Relaxed structures: WTiSi2

A uniaxial stress strained WTiSi2 along [100]. Positive strain is tensile. Indices refer to the conventional cell of the ordered crystal (Pm). The atoms and the rest of the lattice relaxed, so that the only stress is the imposed one.

WTiSi2 (Pm), -0.8% uniaxial strain along [100], relaxed in PBEsol (VASP):
{"group": "Pm", "cell": {"a": 4.773, "b": 4.002, "c": 11.894, "beta": 90.62}, "sites": [["Si", "1a", 0.1406, 0, 0.7804], ["Si", "1a", 0.1534, 0, 0.2635], ["Si", "1a", 0.342, 0, 0.0202], ["Si", "1a", 0.3532, 0, 0.5222], ["Si", "1b", 0.6525, 0.5, 0.9818], ["Si", "1b", 0.6561, 0.5, 0.486], ["Si", "1b", 0.8491, 0.5, 0.2219], ["Si", "1b", 0.8568, 0.5, 0.7237], ["Ti", "1a", 0.6379, 0, 0.8388], ["Ti", "1a", 0.6486, 0, 0.3378], ["Ti", "1b", 0.1447, 0.5, 0.4071], ["Ti", "1b", 0.3583, 0.5, 0.6667], ["W", "1a", 0.8486, 0, 0.0875], ["W", "1a", 0.8619, 0, 0.5931], ["W", "1b", 0.1445, 0.5, 0.9125], ["W", "1b", 0.3518, 0.5, 0.1569]]}

WTiSi2 (Pm), +0.8% uniaxial strain along [100], relaxed in PBEsol (VASP):
{"group": "Pm", "cell": {"a": 4.85, "b": 3.992, "c": 11.823, "beta": 90.65}, "sites": [["Si", "1a", 0.14, 0, 0.7809], ["Si", "1a", 0.1525, 0, 0.2639], ["Si", "1a", 0.3419, 0, 0.0212], ["Si", "1a", 0.3541, 0, 0.5228], ["Si", "1b", 0.6524, 0.5, 0.9815], ["Si", "1b", 0.6552, 0.5, 0.4852], ["Si", "1b", 0.8492, 0.5, 0.2211], ["Si", "1b", 0.8584, 0.5, 0.723], ["Ti", "1a", 0.6371, 0, 0.8378], ["Ti", "1a", 0.6477, 0, 0.3366], ["Ti", "1b", 0.1439, 0.5, 0.4081], ["Ti", "1b", 0.3601, 0.5, 0.6679], ["W", "1a", 0.8478, 0, 0.087], ["W", "1a", 0.8627, 0, 0.592], ["W", "1b", 0.1452, 0.5, 0.9134], ["W", "1b", 0.3517, 0.5, 0.1576]]}

WTiSi2 (Pm), +1.6% uniaxial strain along [100], relaxed in PBEsol (VASP):
{"group": "Pm", "cell": {"a": 4.889, "b": 3.987, "c": 11.791, "beta": 90.66}, "sites": [["Si", "1a", 0.1398, 0, 0.7811], ["Si", "1a", 0.1521, 0, 0.2641], ["Si", "1a", 0.3418, 0, 0.0216], ["Si", "1a", 0.3544, 0, 0.523], ["Si", "1b", 0.6525, 0.5, 0.9814], ["Si", "1b", 0.6549, 0.5, 0.4848], ["Si", "1b", 0.8491, 0.5, 0.2207], ["Si", "1b", 0.8591, 0.5, 0.7227], ["Ti", "1a", 0.6368, 0, 0.8374], ["Ti", "1a", 0.6473, 0, 0.336], ["Ti", "1b", 0.1435, 0.5, 0.4086], ["Ti", "1b", 0.3611, 0.5, 0.6685], ["W", "1a", 0.8474, 0, 0.0867], ["W", "1a", 0.863, 0, 0.5915], ["W", "1b", 0.1456, 0.5, 0.9138], ["W", "1b", 0.3516, 0.5, 0.1579]]}

WTiSi2 (Pm), +1.6% uniaxial strain along [100], other dimensions held, relaxed in PBEsol (VASP):
{"group": "Pm", "cell": {"a": 4.889, "b": 3.997, "c": 11.858, "beta": 90.64}, "sites": [["Si", "1a", 0.1397, 0, 0.7812], ["Si", "1a", 0.1522, 0, 0.2635], ["Si", "1a", 0.3415, 0, 0.0215], ["Si", "1a", 0.3544, 0, 0.523], ["Si", "1b", 0.6526, 0.5, 0.9816], ["Si", "1b", 0.6554, 0.5, 0.4853], ["Si", "1b", 0.8489, 0.5, 0.2205], ["Si", "1b", 0.8592, 0.5, 0.7228], ["Ti", "1a", 0.6369, 0, 0.8377], ["Ti", "1a", 0.6475, 0, 0.3362], ["Ti", "1b", 0.1437, 0.5, 0.4081], ["Ti", "1b", 0.361, 0.5, 0.6684], ["W", "1a", 0.8471, 0, 0.0868], ["W", "1a", 0.8631, 0, 0.592], ["W", "1b", 0.1456, 0.5, 0.9137], ["W", "1b", 0.3513, 0.5, 0.1575]]}
